Relaxed structures: Tl4SSe

In Tl4SSe, a fraction x of the Se atoms was replaced by Te. Every composition used one cell of 12 atoms with 2 of these sites, and the atoms and the lattice relaxed.

Tl4SSe (P-1), relaxed in PBEsol (doubtful):
{"group": "P-1", "cell": {"a": 4.306, "b": 7.053, "c": 7.072, "alpha": 63.9, "beta": 72.41, "gamma": 72.5}, "sites": [["S", "1h", 0.5, 0.5, 0.5], ["Se", "1a", 0, 0, 0], ["Tl", "2i", 0.1413, 0.5141, 0.2013], ["Tl", "2i", 0.3585, 0.9654, 0.319]]}

Tl4SSe (P-1), relaxed in r2SCAN:
{"group": "P-1", "cell": {"a": 4.317, "b": 7.428, "c": 7.433, "alpha": 60.43, "beta": 73.21, "gamma": 73.27}, "sites": [["S", "1h", 0.5, 0.5, 0.5], ["Se", "1a", 0, 0, 0], ["Tl", "2i", 0.1352, 0.521, 0.2072], ["Tl", "2i", 0.3635, 0.96, 0.3141]]}

Tl4SSe (P-1), relaxed in HSEsol:
{"group": "P-1", "cell": {"a": 4.293, "b": 7.168, "c": 7.175, "alpha": 62.47, "beta": 72.68, "gamma": 72.72}, "sites": [["S", "1h", 0.5, 0.5, 0.5], ["Se", "1a", 0, 0, 0], ["Tl", "2i", 0.1388, 0.5177, 0.2038], ["Tl", "2i", 0.3606, 0.963, 0.3167]]}

Tl4SSe (P-1), relaxed in HSE06 (doubtful: it relaxed to a cell whose proportions differ from the given one's by over 8%):
{"group": "P-1", "cell": {"a": 4.32, "b": 7.484, "c": 7.682, "alpha": 60.86, "beta": 73.69, "gamma": 90.0}, "sites": [["S", "1e", 0.5, 0.5, 0], ["Se", "1a", 0, 0, 0], ["Tl", "2i", 0.1295, 0.4726, 0.7408], ["Tl", "2i", 0.3687, 0.0456, 0.2628]]}

Tl8S2TeSe (P-1), relaxed in r2SCAN:
{"group": "P-1", "cell": {"a": 7.382, "b": 7.392, "c": 8.843, "alpha": 107.37, "beta": 107.5, "gamma": 106.39}, "sites": [["S", "1b", 0, 0, 0.5], ["S", "1e", 0.5, 0.5, 0], ["Se", "1h", 0.5, 0.5, 0.5], ["Te", "1a", 0, 0, 0], ["Tl", "2i", 0.0308, 0.3069, 0.3543], ["Tl", "2i", 0.0392, 0.3204, 0.8206], ["Tl", "2i", 0.4663, 0.1924, 0.6725], ["Tl", "2i", 0.497, 0.2136, 0.1689]]}

Tl8S2TeSe (P-1), relaxed in HSEsol:
{"group": "P-1", "cell": {"a": 7.147, "b": 7.151, "c": 8.77, "alpha": 107.78, "beta": 107.93, "gamma": 104.32}, "sites": [["S", "1b", 0, 0, 0.5], ["S", "1e", 0.5, 0.5, 0], ["Se", "1h", 0.5, 0.5, 0.5], ["Te", "1a", 0, 0, 0], ["Tl", "2i", 0.029, 0.3085, 0.3536], ["Tl", "2i", 0.0359, 0.3239, 0.8212], ["Tl", "2i", 0.4697, 0.1891, 0.6728], ["Tl", "2i", 0.499, 0.2099, 0.1684]]}

Tl8S2TeSe (P-1), relaxed in HSE06 (doubtful: it relaxed to a cell whose proportions differ from the given one's by over 8%):
{"group": "P-1", "cell": {"a": 7.651, "b": 7.656, "c": 8.821, "alpha": 106.86, "beta": 106.68, "gamma": 109.54}, "sites": [["S", "1e", 0.5, 0.5, 0], ["S", "1h", 0.5, 0.5, 0.5], ["Se", "1b", 0, 0, 0.5], ["Te", "1a", 0, 0, 0], ["Tl", "2i", 0.2127, 0.4726, 0.6717], ["Tl", "2i", 0.2261, 0.4924, 0.1799], ["Tl", "2i", 0.3187, 0.0518, 0.3543], ["Tl", "2i", 0.3209, 0.0507, 0.8305]]}

Tl4STe (P-1), relaxed in PBEsol:
{"group": "P-1", "cell": {"a": 4.502, "b": 7.008, "c": 7.028, "alpha": 67.61, "beta": 71.43, "gamma": 71.27}, "sites": [["S", "1h", 0.5, 0.5, 0.5], ["Te", "1a", 0, 0, 0], ["Tl", "2i", 0.148, 0.491, 0.2117], ["Tl", "2i", 0.3544, 0.9517, 0.3405]]}

Tl4STe (P-1), relaxed in r2SCAN:
{"group": "P-1", "cell": {"a": 4.533, "b": 7.323, "c": 7.324, "alpha": 64.8, "beta": 72.03, "gamma": 72.0}, "sites": [["S", "1h", 0.5, 0.5, 0.5], ["Te", "1a", 0, 0, 0], ["Tl", "2i", 0.1421, 0.4982, 0.2169], ["Tl", "2i", 0.3571, 0.9478, 0.3383]]}

Tl4STe (P-1), relaxed in HSE06:
{"group": "P-1", "cell": {"a": 4.511, "b": 7.574, "c": 7.585, "alpha": 62.09, "beta": 72.75, "gamma": 72.71}, "sites": [["S", "1h", 0.5, 0.5, 0.5], ["Te", "1a", 0, 0, 0], ["Tl", "2i", 0.1343, 0.5067, 0.224], ["Tl", "2i", 0.3622, 0.9436, 0.3324]]}
